Relaxed structures: EuIn4

The outermost plane of In on both faces of a (110) film of EuIn4 was replaced by Mg, Sn or Tl. The film has 20 atoms in its cell. They relaxed, at the in-plane lattice that an earlier step gave it.

A (110) film of EuIn4, about 9 Å thick, spin-polarized, relaxed in PBEsol:
20
Lattice="6.3731 0.0035 0 -3.1589 9.3762 0 0 0 20.5008" pbc="T T F"
In 2.481 1.369 6.163
In 3.549 4.072 6.677
Eu -1.646 7.361 6.813
In 1.244 8.938 7.532
In -0.029 3.834 7.774
In 1.777 6.111 7.961
In 0.438 0.9 8.241
Eu 3.368 2.256 9.657
In 4.491 5.501 9.692
In -0.596 8.244 9.758
In 0.175 2.382 10.743
In 1.461 5.128 10.809
Eu 2.585 8.373 10.844
In 2.3 0.35 12.26
In 4.175 4.518 12.54
In -0.392 6.791 12.726
In 4.708 1.691 12.969
Eu 1.226 3.264 13.688
In 2.403 6.556 13.824
In -2.902 9.257 14.338

A (110) film of EuIn4, about 9 Å thick, spin-polarized, relaxed in r2SCAN:
20
Lattice="6.3731 0.0035 0 -3.1589 9.3762 0 0 0 20.5008" pbc="T T F"
In 2.627 1.236 6.291
In 3.612 4.007 6.26
Eu -1.653 7.267 6.715
In 1.311 8.692 7.543
In -0.216 3.862 7.794
In 1.865 5.854 7.878
In 0.353 0.938 8.165
Eu 3.418 2.301 9.574
In 4.467 5.565 9.696
In -0.684 8.323 9.716
In 0.263 2.302 10.785
In 1.486 5.064 10.804
Eu 2.534 8.328 10.927
In 2.385 0.311 12.336
In 4.087 4.775 12.623
In -0.205 6.763 12.707
In 4.641 1.937 12.958
Eu 1.232 3.358 13.786
In 0.111 0.013 14.21
In 2.34 6.622 14.241

A (110) film of EuIn4, about 9 Å thick, with Mg for the outermost In, spin-polarized, relaxed in PBEsol:
20
Lattice="6.3731 0.0035 0 -3.1589 9.3762 0 0 0 21.1689" pbc="T T F"
Mg 2.548 1.533 6.844
In 3.671 4.194 7.002
Eu -1.718 7.356 7.18
In 1.184 8.831 7.755
In 0.045 3.795 8.115
In 1.799 6.067 8.404
In 0.3 0.869 8.555
Eu 3.472 2.309 10.027
In -1.855 5.544 9.98
In -0.708 8.38 10.044
In 0.287 2.245 11.125
Eu 2.48 8.32 11.142
In 1.435 5.082 11.189
In 2.438 0.381 12.614
In 4.154 4.562 12.764
In -0.466 6.831 13.054
In 4.768 1.798 13.413
Eu 1.297 3.27 13.989
In 2.281 6.435 14.167
Mg -2.969 9.092 14.325

A (110) film of EuIn4, about 9 Å thick, with Mg for the outermost In, spin-polarized, relaxed in r2SCAN:
20
Lattice="6.3731 0.0035 0 -3.1589 9.3762 0 0 0 21.1689" pbc="T T F"
Mg 2.588 1.417 6.753
In 3.597 4.116 6.828
Eu -1.694 7.296 7.113
In 1.222 8.769 7.754
In -0.081 3.843 8.092
In 1.821 5.989 8.333
In 0.292 0.923 8.492
Eu 3.48 2.317 9.983
In -1.875 5.578 10.005
In -0.731 8.42 10.025
In 0.311 2.206 11.144
In 1.454 5.047 11.164
Eu 2.472 8.312 11.186
In 2.446 0.326 12.677
In 4.131 4.64 12.835
In -0.34 6.783 13.077
In 4.731 1.859 13.414
Eu 1.273 3.33 14.056
In 2.355 6.513 14.34
Mg -3.009 9.209 14.416

A (110) film of EuIn4, about 9 Å thick, with Sn for the outermost In, spin-polarized, relaxed in PBEsol:
20
Lattice="6.3731 0.0035 0 -3.1589 9.3762 0 0 0 21.1689" pbc="T T F"
Sn 2.522 1.195 6.621
In 3.561 3.961 6.797
Eu -1.661 7.297 7.153
In 1.304 8.827 7.993
In -0.155 3.811 8.127
In 1.798 5.953 8.223
In 0.475 0.853 8.635
Eu 3.392 2.218 9.911
In 4.442 5.472 10.025
In -0.609 8.139 10.126
In 0.188 2.486 11.043
In 1.511 5.157 11.144
Eu 2.56 8.411 11.258
In 2.263 0.397 12.534
In 4.155 4.676 12.946
In -0.265 6.814 13.041
In 4.648 1.802 13.176
Eu 1.24 3.328 14.016
In 2.392 6.668 14.372
Sn 0.216 0.054 14.548

A (110) film of EuIn4, about 9 Å thick, with Sn for the outermost In, spin-polarized, relaxed in r2SCAN:
20
Lattice="6.3731 0.0035 0 -3.1589 9.3762 0 0 0 21.1689" pbc="T T F"
Sn 2.538 1.112 6.566
In 3.586 3.872 6.618
Eu -1.659 7.247 7.039
In 1.318 8.739 7.969
In 1.838 5.851 8.136
In -0.246 3.862 8.159
In 0.424 0.908 8.548
Eu 3.41 2.216 9.857
In 4.405 5.52 10.041
In -0.647 8.186 10.095
In 0.227 2.44 11.074
In 1.547 5.109 11.128
Eu 2.542 8.413 11.312
In 2.314 0.341 12.621
In 4.114 4.778 13.033
In -0.175 6.763 13.01
In 4.634 1.89 13.2
Eu 1.238 3.379 14.13
Sn 0.2 0.137 14.603
In 2.367 6.757 14.551

A (110) film of EuIn4, about 9 Å thick, with Tl for the outermost In, spin-polarized, relaxed in PBEsol:
20
Lattice="6.3731 0.0035 0 -3.1589 9.3762 0 0 0 21.1689" pbc="T T F"
Tl 2.379 1.51 6.249
In 3.608 4.139 7.199
Eu -1.605 7.386 7.17
In 1.191 9.08 7.839
In 0.115 3.844 8.105
In 1.778 6.253 8.298
In 0.469 0.888 8.585
Eu 3.321 2.224 10.005
In 4.499 5.479 10.053
In -0.537 8.197 10.118
In 0.116 2.429 11.051
In 1.453 5.15 11.116
Eu 2.631 8.405 11.164
In 2.269 0.361 12.584
In 4.174 4.376 12.87
In -0.536 6.782 13.064
In 4.761 1.549 13.33
Eu 1.184 3.239 13.999
In 2.344 6.49 13.97
Tl -2.8 9.115 14.92

A (110) film of EuIn4, about 9 Å thick, with Tl for the outermost In, spin-polarized, relaxed in r2SCAN:
20
Lattice="6.3731 0.0035 0 -3.1589 9.3762 0 0 0 21.1689" pbc="T T F"
Tl 2.379 1.364 6.229
In 3.582 4.088 6.929
Eu -1.68 7.391 7.017
In 1.239 8.907 7.796
In -0.026 3.852 8.113
In 1.797 6.095 8.322
In 0.38 0.933 8.576
Eu 3.386 2.263 9.903
In 4.488 5.545 9.985
In -0.62 8.279 10.019
In 0.199 2.346 11.15
In 1.464 5.084 11.184
Eu 2.566 8.366 11.266
In 2.358 0.316 12.593
In 4.155 4.534 12.847
In -0.395 6.773 13.055
In 4.713 1.722 13.373
Eu 1.259 3.235 14.152
In 2.371 6.541 14.24
Tl -2.8 9.262 14.94
